Relaxed structures: SrMo2Si2C

In SrMo2Si2C, one C atom in 4 was replaced by N, O or P. All runs used one cell of 24 atoms, in which the atoms and the lattice relaxed.

SrMo2Si2C (P4/mmm), relaxed in PBEsol:
{"group": "P4/mmm", "cell": {"a": 4.182, "c": 5.548}, "sites": [["C", "1b", 0, 0, 0.5], ["Mo", "2e", 0, 0.5, 0.5], ["Si", "2h", 0.5, 0.5, 0.2242], ["Sr", "1a", 0, 0, 0]]}

SrMo2Si2C (P4/mmm), relaxed in HSE06:
{"group": "P4/mmm", "cell": {"a": 4.191, "c": 5.573}, "sites": [["C", "1b", 0, 0, 0.5], ["Mo", "2e", 0, 0.5, 0.5], ["Si", "2h", 0.5, 0.5, 0.2258], ["Sr", "1a", 0, 0, 0]]}

SrMo2Si2C (P4/mmm), relaxed in HSE03:
{"group": "P4/mmm", "cell": {"a": 4.193, "c": 5.577}, "sites": [["C", "1b", 0, 0, 0.5], ["Mo", "2e", 0, 0.5, 0.5], ["Si", "2h", 0.5, 0.5, 0.2257], ["Sr", "1a", 0, 0, 0]]}

N substituting for C in SrMo2Si2C (P4/mmm), 1 in 4, relaxed in r2SCAN:
{"group": "I4/mmm", "cell": {"a": 8.405, "c": 11.181}, "sites": [["C", "2a", 0, 0, 0], ["C", "4c", 0, 0.5, 0], ["Mo", "8i", 0, 0.25, 0], ["Mo", "8j", 0, 0.2493, 0.5], ["N", "2b", 0, 0, 0.5], ["Si", "16m", 0.2495, 0.2495, 0.1383], ["Sr", "4d", 0, 0.5, 0.25], ["Sr", "4e", 0, 0, 0.2524]]}

N substituting for C in SrMo2Si2C (P4/mmm), 1 in 4, relaxed in PBEsol:
{"group": "I4/mmm", "cell": {"a": 8.345, "c": 11.09}, "sites": [["C", "2a", 0, 0, 0], ["C", "4c", 0, 0.5, 0], ["Mo", "8i", 0, 0.2502, 0], ["Mo", "8j", 0, 0.2488, 0.5], ["N", "2b", 0, 0, 0.5], ["Si", "16m", 0.2494, 0.2494, 0.1386], ["Sr", "4d", 0, 0.5, 0.25], ["Sr", "4e", 0, 0, 0.252]]}

N substituting for C in SrMo2Si2C (P4/mmm), 1 in 4, relaxed in HSE06:
{"group": "I4/mmm", "cell": {"a": 8.361, "c": 11.141}, "sites": [["C", "2a", 0, 0, 0], ["C", "4c", 0, 0.5, 0], ["Mo", "8i", 0, 0.2503, 0], ["Mo", "8j", 0, 0.2488, 0.5], ["N", "2b", 0, 0, 0.5], ["Si", "16m", 0.2495, 0.2495, 0.1381], ["Sr", "4d", 0, 0.5, 0.25], ["Sr", "4e", 0, 0, 0.252]]}

N substituting for C in SrMo2Si2C (P4/mmm), 1 in 4, relaxed in HSE03:
{"group": "I4/mmm", "cell": {"a": 8.365, "c": 11.147}, "sites": [["C", "2a", 0, 0, 0], ["C", "4c", 0, 0.5, 0], ["Mo", "8i", 0, 0.2503, 0], ["Mo", "8j", 0, 0.2488, 0.5], ["N", "2b", 0, 0, 0.5], ["Si", "16m", 0.2495, 0.2495, 0.1381], ["Sr", "4d", 0, 0.5, 0.25], ["Sr", "4e", 0, 0, 0.252]]}

O substituting for C in SrMo2Si2C (P4/mmm), 1 in 4, relaxed in r2SCAN:
{"group": "I4/mmm", "cell": {"a": 8.425, "c": 11.147}, "sites": [["C", "2a", 0, 0, 0], ["C", "4c", 0, 0.5, 0], ["Mo", "8i", 0, 0.2472, 0], ["Mo", "8j", 0, 0.2575, 0.5], ["O", "2b", 0, 0, 0.5], ["Si", "16m", 0.25, 0.25, 0.1389], ["Sr", "4d", 0, 0.5, 0.25], ["Sr", "4e", 0, 0, 0.2559]]}

O substituting for C in SrMo2Si2C (P4/mmm), 1 in 4, relaxed in PBEsol:
{"group": "I4/mmm", "cell": {"a": 8.359, "c": 11.063}, "sites": [["C", "2a", 0, 0, 0], ["C", "4c", 0, 0.5, 0], ["Mo", "8i", 0, 0.248, 0], ["Mo", "8j", 0, 0.2559, 0.5], ["O", "2b", 0, 0, 0.5], ["Si", "16m", 0.25, 0.25, 0.1392], ["Sr", "4d", 0, 0.5, 0.25], ["Sr", "4e", 0, 0, 0.2547]]}

O substituting for C in SrMo2Si2C (P4/mmm), 1 in 4, relaxed in HSE06:
{"group": "I4/mmm", "cell": {"a": 8.38, "c": 11.102}, "sites": [["C", "2a", 0, 0, 0], ["C", "4c", 0, 0.5, 0], ["Mo", "8i", 0, 0.2479, 0], ["Mo", "8j", 0, 0.2562, 0.5], ["O", "2b", 0, 0, 0.5], ["Si", "16m", 0.25, 0.25, 0.3614], ["Sr", "4d", 0, 0.5, 0.25], ["Sr", "4e", 0, 0, 0.2552]]}

O substituting for C in SrMo2Si2C (P4/mmm), 1 in 4, relaxed in HSE03:
{"group": "I4/mmm", "cell": {"a": 8.383, "c": 11.112}, "sites": [["C", "2a", 0, 0, 0], ["C", "4c", 0, 0.5, 0], ["Mo", "8i", 0, 0.2478, 0], ["Mo", "8j", 0, 0.2565, 0.5], ["O", "2b", 0, 0, 0.5], ["Si", "16m", 0.25, 0.25, 0.1387], ["Sr", "4d", 0, 0.5, 0.25], ["Sr", "4e", 0, 0, 0.2553]]}

P substituting for C in SrMo2Si2C (P4/mmm), 1 in 4, relaxed in r2SCAN:
{"group": "I4/mmm", "cell": {"a": 8.581, "c": 11.202}, "sites": [["C", "2a", 0, 0, 0], ["C", "4c", 0, 0.5, 0], ["Mo", "8i", 0, 0.2449, 0], ["Mo", "8j", 0, 0.2677, 0.5], ["P", "2b", 0, 0, 0.5], ["Si", "16m", 0.2491, 0.2491, 0.1365], ["Sr", "4d", 0, 0.5, 0.25], ["Sr", "4e", 0, 0, 0.2446]]}

P substituting for C in SrMo2Si2C (P4/mmm), 1 in 4, relaxed in PBEsol:
{"group": "I4/mmm", "cell": {"a": 8.524, "c": 11.092}, "sites": [["C", "2a", 0, 0, 0], ["C", "4c", 0, 0.5, 0], ["Mo", "8i", 0, 0.2454, 0], ["Mo", "8j", 0, 0.2674, 0.5], ["P", "2b", 0, 0, 0.5], ["Si", "16m", 0.2494, 0.2494, 0.1369], ["Sr", "4d", 0, 0.5, 0.25], ["Sr", "4e", 0, 0, 0.2442]]}

P substituting for C in SrMo2Si2C (P4/mmm), 1 in 4, relaxed in HSE06:
{"group": "I4/mmm", "cell": {"a": 8.539, "c": 11.152}, "sites": [["C", "2a", 0, 0, 0], ["C", "4c", 0, 0.5, 0], ["Mo", "8i", 0, 0.2453, 0], ["Mo", "8j", 0, 0.2673, 0.5], ["P", "2b", 0, 0, 0.5], ["Si", "16m", 0.249, 0.249, 0.1363], ["Sr", "4d", 0, 0.5, 0.25], ["Sr", "4e", 0, 0, 0.2447]]}

P substituting for C in SrMo2Si2C (P4/mmm), 1 in 4, relaxed in HSE03:
{"group": "I4/mmm", "cell": {"a": 8.543, "c": 11.159}, "sites": [["C", "2a", 0, 0, 0], ["C", "4c", 0, 0.5, 0], ["Mo", "8i", 0, 0.2452, 0], ["Mo", "8j", 0, 0.2674, 0.5], ["P", "2b", 0, 0, 0.5], ["Si", "16m", 0.2491, 0.2491, 0.1364], ["Sr", "4d", 0, 0.5, 0.25], ["Sr", "4e", 0, 0, 0.2447]]}
